Crystal record: ZnTa2O6 (C2)

ZnTa2O6 was derived from ZnV2O6 (C2) by replacing V by Ta.

Method
Our DFT code relaxed the cell in PBEsol, with our DFT code's soft PAW datasets, plane waves to 420 eV, Gaussian smearing of 0.02 eV. That geometry also served for the hybrid HSE06 (our DFT code), mBJ (VASP) and RPBE (VASP).

Computing times, on virtual CPUs of a shared Intel Xeon (Granite Rapids) server
Method | k-points | One run
PBEsol (our DFT code) | 7×7×4 | 69 s on 1 CPU
RPBE (VASP) | 7×7×4 | not given
mBJ (VASP) | 7×7×4 | not given
HSE06 (our DFT code) | 4×4×2 | 3.9 min on 1 CPU
One run is the wall time to compute the 9-atom cell from scratch, at fixed geometry with those k-points, plus any analysis of its bands, orbitals and charges, which differs between methods.

The cell's proportions changed by 35% as it relaxed. The HSE06 k-mesh misses a band edge, which was reached by a step of 0.13 eV along the PBEsol bands. In RPBE, the valence edge lies off the points of symmetry and was only roughly located, which at times puts the hole mass 10% or more off.

Structure
The crystal is monoclinic, C2 (No. 5), with a = 9.922 Å, b = 3.844 Å, c = 6.288 Å, β = 112.0°. Its sites are O 4c (0.193, 0.496, 0.567), 4c (0.171, 0.511, 0.092), 4c (0.493, 0.489, 0.289); Ta 4c (0.325, 0.496, 0.361); Zn 2a (0, 0.806, 0). Ta has 6 O at 1.80 to 2.27 Å; Zn has 4 O at 1.94 to 1.97 Å.

Properties
Property | Method and value
Band gap (eV) | PBEsol gives 3.89, HSE06 gives 5.58, mBJ gives 4.87, RPBE gives 3.98
Formation energy (eV/atom) | PBEsol gives −2.535
Volume per atom (Å³) | PBEsol gives 12.35
Harmonic-mean hole mass (m_e) | RPBE gives 2.02
Highest TO phonon at Γ (cm⁻¹) | PBEsol gives 869

In PBEsol the gap is indirect; the valence edge is mainly O p. The machine-learned potential PET-MAD-S 1.6+D3(BJ) has no result, as it relaxes the parent to another structure.

Stability
At 0 K, PBEsol finds no imaginary vibration at the zone centre.